Relaxed structures: MoTe2

The amount of As in a sheet of MoTe2 was varied, by putting it in place of one Te atom in cells of 36, 21 and 12 atoms. In each cell the atoms and the in-plane lattice relaxed.

As substituting for Te in a sheet of MoTe2, 4.17% As, relaxed in r2SCAN (VASP):
36
Lattice="0 12.2863 0 -10.6402 -6.1431 0 0 0 16.6316" pbc="T T F"
Te -7.151 -4.101 6.519
Te -8.901 -1.071 6.519
Te -5.321 -1.024 6.503
Te -1.75 -0.971 6.519
Te -7.093 2.048 6.498
Te -3.489 2.042 6.519
Te -5.319 5.119 6.503
Te -1.739 5.072 6.519
Te -8.891 5.172 6.519
Te -3.547 8.191 6.498
Te 0 8.192 6.503
As 0 2.048 6.702
Mo -8.935 -5.08 8.344
Mo -7.095 -2.049 8.307
Mo -3.539 -2.042 8.297
Mo -8.868 1.014 8.297
Mo -5.311 1.027 8.297
Mo -1.705 1.063 8.344
Mo 0 4.017 8.344
Mo -7.101 4.102 8.297
Mo -3.545 4.095 8.307
Mo -5.329 7.17 8.297
Mo -1.772 7.157 8.297
Mo 0 10.24 8.307
Te -7.094 -4.092 10.106
Te -8.864 -1.026 10.106
Te -5.314 -1.02 10.094
Te -7.093 2.048 10.089
Te -3.546 2.052 10.106
Te -8.871 5.118 10.106
Te -5.327 5.123 10.094
Te -1.776 5.117 10.106
Te -3.547 8.191 10.089
Te 0 8.183 10.094
Te -1.77 11.261 10.106
Te 0 2.048 10.214

As substituting for Te in a sheet of MoTe2, 4.17% As, relaxed in PBEsol (VASP):
36
Lattice="0 12.0376 0 -10.4249 -6.0188 0 0 0 16.6316" pbc="T T F"
Te -7.008 -4.022 6.503
Te -8.724 -1.049 6.503
Te -5.22 -1.008 6.495
Te -1.716 -0.948 6.503
Te -6.95 2.006 6.483
Te -3.417 1.997 6.503
Te -5.205 5.011 6.495
Te -1.701 4.97 6.503
Te -8.708 5.07 6.503
Te -3.475 8.025 6.483
Te 0 8.034 6.495
As 0 2.006 6.656
Mo -8.758 -4.975 8.341
Mo -6.965 -2.015 8.31
Mo -3.463 -2.001 8.298
Mo -8.686 0.99 8.298
Mo -5.201 1.011 8.298
Mo -1.667 1.044 8.341
Mo 0 3.931 8.341
Mo -6.962 4.018 8.298
Mo -3.46 4.004 8.31
Mo -5.223 7.029 8.298
Mo -1.738 7.009 8.298
Mo 0 10.049 8.31
Te -6.952 -4.015 10.124
Te -8.69 -1.004 10.124
Te -5.211 -1.002 10.105
Te -1.738 -1 10.124
Te -6.95 2.006 10.107
Te -3.473 2.004 10.124
Te -8.687 5.019 10.124
Te -5.214 5.016 10.105
Te -1.735 5.015 10.124
Te -3.475 8.025 10.107
Te 0 8.024 10.105
Te 0 2.006 10.226

As substituting for Te in a sheet of MoTe2, 7.14% As, spin-polarized, relaxed in r2SCAN (VASP):
21
Lattice="-8.8448 3.0639 0 1.769 -9.1918 0 0 0 16.6316" pbc="T T F"
Te -1.729 -7.162 6.497
Te -3.581 -4.09 6.511
Te 0.026 -4.12 6.511
Te -5.338 -1.05 6.497
Te -1.752 -0.982 6.511
Te -7.085 2.083 6.497
As -7.076 -4.085 6.686
Mo 0.071 -8.118 8.323
Mo -5.388 -5.072 8.323
Mo -1.772 -5.12 8.296
Mo -7.066 -2.13 8.323
Mo -3.548 -2.034 8.296
Mo 0.013 -2.039 8.296
Mo -5.307 1.021 8.292
Te -1.769 -7.15 10.1
Te -3.544 -4.083 10.088
Te 0.001 -4.092 10.088
Te -5.308 -1.021 10.1
Te -1.764 -1.017 10.088
Te -7.075 2.043 10.1
Te -7.076 -4.085 10.207

As substituting for Te in a sheet of MoTe2, 7.14% As, spin-polarized, relaxed in PBEsol (VASP):
21
Lattice="-8.6597 2.9998 0 1.7319 -8.9994 0 0 0 16.6316" pbc="T T F"
Te -1.691 -7.014 6.481
Te -3.507 -4.007 6.499
Te 0.028 -4.033 6.499
Te -5.229 -1.029 6.481
Te -1.717 -0.959 6.499
Te -6.936 2.043 6.481
As -6.928 -4 6.64
Mo 0.066 -7.948 8.324
Mo -5.273 -4.968 8.324
Mo -1.734 -5.016 8.298
Mo -6.916 -2.083 8.324
Mo -3.477 -1.99 8.298
Mo 0.015 -1.993 8.298
Mo -5.196 1 8.292
Te -1.732 -7.003 10.121
Te -3.47 -4 10.105
Te 0.004 -4.005 10.105
Te -5.199 -0.998 10.121
Te -1.729 -0.994 10.105
Te -6.925 2.002 10.121
Te -6.928 -4 10.217

As substituting for Te in a sheet of MoTe2, 12.5% As, spin-polarized, relaxed in r2SCAN (VASP):
12
Lattice="7.0583 0 0 -3.5292 6.1127 0 0 0 16.6316" pbc="T T F"
Te 3.529 2.024 6.499
Te -1.753 5.101 6.499
Te 1.753 5.101 6.499
As 0 2.038 6.669
Mo 1.676 1.07 8.299
Mo 5.383 1.07 8.299
Mo 0 3.973 8.299
Mo 3.529 4.075 8.287
Te 3.529 2.04 10.077
Te -1.767 5.093 10.077
Te 1.767 5.093 10.077
Te 0 2.038 10.209

As substituting for Te in a sheet of MoTe2, 12.5% As, spin-polarized, relaxed in PBEsol (VASP):
12
Lattice="6.886 0 0 -3.443 5.9635 0 0 0 16.6316" pbc="T T F"
Te 3.443 1.977 6.481
Te -1.712 4.975 6.481
Te 1.712 4.975 6.481
As 0 1.988 6.609
Mo 1.646 1.037 8.302
Mo 5.24 1.037 8.302
Mo 0 3.889 8.302
Mo 3.443 3.976 8.297
Te 3.443 1.985 10.106
Te -1.719 4.971 10.106
Te 1.719 4.971 10.106
Te 0 1.988 10.218
